Relaxed structures: Ga3AlAs4

One point defect at a time was put into Ga3AlAs4: As-on-Al antisite; As-on-Ga antisite (site 2 of 2); As interstitial. The perfect cell has 32 atoms. Its lattice was held, and the atoms relaxed.

Ga3AlAs4 (Amm2), relaxed in PBEsol (GPAW):
{"group": "Amm2", "cell": {"a": 4.027, "b": 8.047, "c": 11.361}, "sites": [["Al", "2b", 0.5, 0, 0.5004], ["As", "2a", 0, 0, 0.1249], ["As", "2a", 0, 0, 0.6243], ["As", "4e", 0.5, 0.2493, 0.3753], ["Ga", "2b", 0.5, 0, 0.9998], ["Ga", "4d", 0, 0.2497, 0.75]]}

A neutral As-on-Al antisite in Ga3AlAs4 (Amm2), 32-atom cell, relaxed in PBEsol (GPAW):
{"group": "Cmm2", "cell": {"a": 8.054, "b": 16.094, "c": 11.361}, "sites": [["Al", "2a", 0, 0, 0.5028], ["Al", "4e", 0, 0.2516, 0.9998], ["As", "2b", 0, 0.5, 0.4982], ["As", "4c", 0.25, 0.25, 0.3748], ["As", "4c", 0.25, 0.25, 0.8775], ["As", "4d", 0.2356, 0, 0.3692], ["As", "4d", 0.2496, 0.5, 0.8753], ["As", "4e", 0, 0.1248, 0.6253], ["As", "4e", 0, 0.1263, 0.122], ["As", "4e", 0, 0.3699, 0.6307], ["As", "4e", 0, 0.3752, 0.1257], ["Ga", "2a", 0, 0, 0.9997], ["Ga", "2b", 0, 0.5, 0.0005], ["Ga", "4e", 0, 0.249, 0.4993], ["Ga", "8f", 0.2476, 0.1256, 0.7519], ["Ga", "8f", 0.248, 0.126, 0.248]]}

A neutral As-on-Ga antisite (site 2 of 2) in Ga3AlAs4 (Amm2), 32-atom cell, relaxed in PBEsol (GPAW):
{"group": "Cmm2", "cell": {"a": 8.054, "b": 16.094, "c": 11.361}, "sites": [["Al", "2a", 0, 0, 0.4991], ["Al", "2b", 0, 0.5, 0.4989], ["Al", "4e", 0, 0.2485, 0.9986], ["As", "2b", 0, 0.5, 0.0014], ["As", "4c", 0.25, 0.25, 0.3774], ["As", "4c", 0.25, 0.25, 0.875], ["As", "4d", 0.2399, 0, 0.8693], ["As", "4d", 0.25, 0, 0.3751], ["As", "4e", 0, 0.1252, 0.1247], ["As", "4e", 0, 0.1255, 0.6224], ["As", "4e", 0, 0.3672, 0.1314], ["As", "4e", 0, 0.3762, 0.6252], ["Ga", "2a", 0, 0, 0.0024], ["Ga", "4e", 0, 0.2516, 0.5007], ["Ga", "8f", 0.2474, 0.126, 0.2517], ["Ga", "8f", 0.2486, 0.1261, 0.7479]]}

A neutral As interstitial in Ga3AlAs4 (Amm2), 32-atom cell, spin-polarized, relaxed in PBEsol (GPAW):
33
Lattice="-8.0541 0 0 4.0271 -8.0468 0 0 0 11.361" pbc="T T T"
As -2.125 -5.997 1.266
As -6.102 -2.144 1.287
As 1.986 -6.095 1.364
As -1.967 -2.053 1.366
Ga -0.085 -5.947 2.657
Ga -4.01 -2.288 2.667
Ga -4.065 -6.068 2.794
Ga 0.021 -2.002 2.808
As -5.001 -0.218 3.35
As 0.005 -4.01 4.198
As -0.086 -0.011 4.23
As -4.022 -4.118 4.258
As 0.16 -7.038 5.132
Ga -1.99 -4.106 5.648
Ga 2.007 -4.104 5.66
Al -6.143 -0.021 5.669
Al -1.887 -0.068 5.858
As -6.055 -2.048 7.019
As -2.082 -6.075 7.127
As -2.012 -2.126 7.11
As 2.125 -6.034 7.2
Ga -0.001 -6.082 8.443
Ga -4.069 -2.009 8.458
Ga 0.017 -2.046 8.489
Ga -3.992 -5.967 8.653
As -0.059 -4.083 9.852
As -4.058 -0.019 9.894
As -0.023 -0.033 9.918
As -4.095 -3.934 9.967
Al 1.907 -4.125 11.268
Al -2.053 -3.987 11.259
Ga -6.066 -0.059 11.324
Ga -2.052 -0.057 11.31
